Relaxed structures: BaCaRu2O6

Hydrostatic pressure was applied to BaCaRu2O6. The atoms and the lattice relaxed at each pressure.

BaCaRu2O6 (Pmn21), relaxed in r2SCAN (VASP):
{"group": "Pmn2_1", "cell": {"a": 7.849, "b": 5.584, "c": 5.555}, "sites": [["Ba", "2a", 0, 0.2413, 0], ["Ca", "2a", 0, 0.7097, 0.513], ["O", "2a", 0, 0.2686, 0.4581], ["O", "2a", 0, 0.7543, 0.0847], ["O", "4b", 0.2097, 0.9646, 0.7124], ["O", "4b", 0.2225, 0.4894, 0.7602], ["Ru", "4b", 0.2499, 0.7535, 0.9995]]}

BaCaRu2O6 (Pmn21), at 2.5 GPa, relaxed in r2SCAN (VASP):
{"group": "Pmn2_1", "cell": {"a": 7.815, "b": 5.559, "c": 5.532}, "sites": [["Ba", "2a", 0, 0.2411, 0], ["Ca", "2a", 0, 0.7092, 0.5124], ["O", "2a", 0, 0.2678, 0.4582], ["O", "2a", 0, 0.7543, 0.0848], ["O", "4b", 0.2091, 0.9635, 0.7113], ["O", "4b", 0.2231, 0.488, 0.7616], ["Ru", "4b", 0.2499, 0.7537, 0.9995]]}

BaCaRu2O6 (Pmn21), at 2.5 GPa, relaxed in PBEsol (VASP):
{"group": "Pmn2_1", "cell": {"a": 7.749, "b": 5.526, "c": 5.499}, "sites": [["Ba", "2a", 0, 0.2407, 0.9999], ["Ca", "2a", 0, 0.7095, 0.5152], ["O", "2a", 0, 0.2712, 0.4537], ["O", "2a", 0, 0.7553, 0.091], ["O", "4b", 0.2078, 0.9651, 0.7126], ["O", "4b", 0.2184, 0.4917, 0.7581], ["Ru", "4b", 0.2497, 0.7536, 0.9995]]}

BaCaRu2O6 (Pmn21), at 5 GPa, relaxed in r2SCAN (VASP):
{"group": "Pmn2_1", "cell": {"a": 7.785, "b": 5.535, "c": 5.51}, "sites": [["Ba", "2a", 0, 0.241, 0.9999], ["Ca", "2a", 0, 0.7085, 0.5117], ["O", "2a", 0, 0.2671, 0.4584], ["O", "2a", 0, 0.7543, 0.0845], ["O", "4b", 0.2087, 0.9622, 0.71], ["O", "4b", 0.224, 0.4865, 0.7631], ["Ru", "4b", 0.2497, 0.7539, 0.9996]]}

BaCaRu2O6 (Pmn21), at 5 GPa, relaxed in PBEsol (VASP):
{"group": "Pmn2_1", "cell": {"a": 7.722, "b": 5.502, "c": 5.475}, "sites": [["Ba", "2a", 0, 0.2405, 0.9999], ["Ca", "2a", 0, 0.7082, 0.5144], ["O", "2a", 0, 0.2706, 0.4541], ["O", "2a", 0, 0.7551, 0.0905], ["O", "4b", 0.2073, 0.9633, 0.7108], ["O", "4b", 0.2195, 0.4895, 0.7603], ["Ru", "4b", 0.2496, 0.754, 0.9995]]}

BaCaRu2O6 (Pmn21), at 7.5 GPa, relaxed in r2SCAN (VASP) (doubtful):
{"group": "Pmn2_1", "cell": {"a": 7.758, "b": 5.512, "c": 5.487}, "sites": [["Ba", "2a", 0, 0.2407, 0.9998], ["Ca", "2a", 0, 0.7074, 0.5108], ["O", "2a", 0, 0.2662, 0.459], ["O", "2a", 0, 0.7541, 0.0837], ["O", "4b", 0.2082, 0.9604, 0.7084], ["O", "4b", 0.2253, 0.4842, 0.7654], ["Ru", "4b", 0.2496, 0.7541, 0.9996]]}

BaCaRu2O6 (Pmn21), at 7.5 GPa, relaxed in PBEsol (VASP):
{"group": "Pmn2_1", "cell": {"a": 7.693, "b": 5.479, "c": 5.455}, "sites": [["Ba", "2a", 0, 0.2402, 0.9999], ["Ca", "2a", 0, 0.7071, 0.5136], ["O", "2a", 0, 0.2695, 0.4545], ["O", "2a", 0, 0.7549, 0.0902], ["O", "4b", 0.2068, 0.9618, 0.7094], ["O", "4b", 0.2205, 0.4877, 0.762], ["Ru", "4b", 0.2495, 0.7542, 0.9995]]}
